Crystal record: HfZr3S4O4 (Cmmm)

HfZr3S4O4 was built from HfTi3O8 (Cmmm; itself made from TiO2 by substitution) by replacing 50% of the O by S in an ordered pattern, then replacing Ti by Zr.

Method
PBE: plane-wave DFT (VASP), gave the structure
MACE-MPA-0: machine-learned potential, relaxed for itself

Computing times, on virtual CPUs of a shared server
Method | k-points | One run
PBE (VASP) | 6×6×5 | 3.8 min on 2 CPUs
MACE-MPA-0 | n/a | under 1 s on 1 CPU
One run is the wall time to compute the 12-atom cell from scratch, at fixed geometry with those k-points, plus any analysis of its bands, orbitals and charges, which differs between methods.

The formation energy's elemental references include the S8 molecule.

Structure
{"space_group": "Cmmm (No. 65)", "abc_angstrom": [6.849, 8.85, 6.857], "angles": [90, 90, 90], "sites": [["S", "8n", 0, 0.2942, 0.2486], ["O", "4g", 0.1895, 0, 0], ["O", "4h", 0.187, 0, 0.5], ["Zr", "4k", 0, 0, 0.2499], ["Zr", "2c", 0, 0.5, 0.5], ["Hf", "2b", 0, 0.5, 0]]}

Hf has 2 O at 2.13 and 4 S at 2.49 Å.

Properties
Property | Method and value
Band gap (eV) | PBE gives 0.14
Formation energy (eV/atom) | PBE gives −2.350
Volume per atom (Å³) | PBE gives 17.32, MACE-MPA-0 gives 17.29

The PBE gap is so narrow that the bands may be crossed or inverted.

Stability
At 0 K, MACE-MPA-0 finds it unstable, with imaginary vibration at the zone centre (down to 35i cm⁻¹).